Relaxed structures: TaVP2

Films of TaVP2 with (100) faces were cut to different thicknesses. Each has the bulk's composition, and bare surfaces. Indices refer to the conventional cell of the ordered crystal (Imm2). On the tetragonal axes of the simpler crystal in which V and Ta aren't told apart, (100) is of the type {100}. The in-plane lattice was held at the bulk's, and all atoms relaxed.

TaVP2 (Imm2), relaxed in PBEsol (GPAW):
{"group": "Imm2", "cell": {"a": 3.208, "b": 3.268, "c": 10.918}, "sites": [["P", "2a", 0, 0, 0.5904], ["P", "2b", 0, 0.5, 0.8264], ["Ta", "2a", 0, 0, 0.9994], ["V", "2b", 0, 0.5, 0.2518]]}

The (100) surface of TaVP2 (Imm2), 4.8 Å film, relaxed in PBEsol (GPAW):
12
Lattice="10.9182 0 0 0 3.268 0 0 0 16.2015" pbc="T T F"
P 1.072 0 6.513
Ta 5.529 0 6.483
P 3.693 1.634 6.534
V 7.977 1.634 6.676
V 2.806 0 8.101
P 8.965 0 8.101
Ta 0.059 1.634 8.101
P 6.262 1.634 8.101
V 7.977 1.634 9.525
P 1.072 0 9.689
Ta 5.529 0 9.718
P 3.693 1.634 9.668

The (100) surface of TaVP2 (Imm2), 6.4 Å film, relaxed in PBEsol (GPAW):
16
Lattice="10.9182 0 0 0 3.268 0 0 0 17.8022" pbc="T T F"
P 1.132 0 6.299
P 3.764 1.634 6.581
Ta 5.591 0 6.699
V 7.918 1.634 6.754
Ta 10.884 1.634 7.834
V 2.767 0 7.988
P 8.936 0 8.052
P 6.35 1.634 8.365
P 0.891 0 9.437
P 3.477 1.634 9.75
V 8.226 1.634 9.814
Ta 5.425 0 9.968
V 2.459 0 11.049
Ta 0.132 1.634 11.103
P 9.223 0 11.222
P 6.591 1.634 11.504

The (100) surface of TaVP2 (Imm2), 8.0 Å film, relaxed in PBEsol (GPAW):
20
Lattice="10.9182 0 0 0 3.268 0 0 0 19.4029" pbc="T T F"
P 1.064 0 6.434
Ta 5.581 0 6.54
P 3.742 1.634 6.594
V 8.01 1.634 6.665
V 2.74 0 8.053
P 8.994 0 8.051
Ta 0.022 1.634 8.052
P 6.383 1.634 8.18
P 0.965 0 9.701
Ta 5.348 0 9.701
P 3.477 1.634 9.701
V 8.194 1.634 9.701
P 6.383 1.634 11.223
V 2.74 0 11.35
P 8.994 0 11.351
Ta 0.022 1.634 11.351
V 8.01 1.634 12.738
P 3.742 1.634 12.809
Ta 5.581 0 12.863
P 1.064 0 12.969

The (100) surface of TaVP2 (Imm2), 9.6 Å film, relaxed in PBEsol (GPAW):
24
Lattice="10.9182 0 0 0 3.268 0 0 0 21.0036" pbc="T T F"
P 1.106 0 6.377
Ta 5.602 0 6.598
P 3.764 1.634 6.578
V 7.981 1.634 6.718
V 2.771 0 8.021
Ta 0.021 1.634 7.95
P 8.987 0 8.072
P 6.361 1.634 8.248
P 0.966 0 9.597
P 3.507 1.634 9.702
Ta 5.393 0 9.821
V 8.175 1.634 9.75
Ta 10.853 1.634 11.183
V 2.716 0 11.254
P 8.966 0 11.302
P 6.425 1.634 11.406
P 0.902 0 12.756
P 3.528 1.634 12.932
V 8.231 1.634 12.983
Ta 5.481 0 13.053
V 2.522 0 14.285
P 9.223 0 14.426
Ta 0.143 1.634 14.405
P 6.565 1.634 14.627
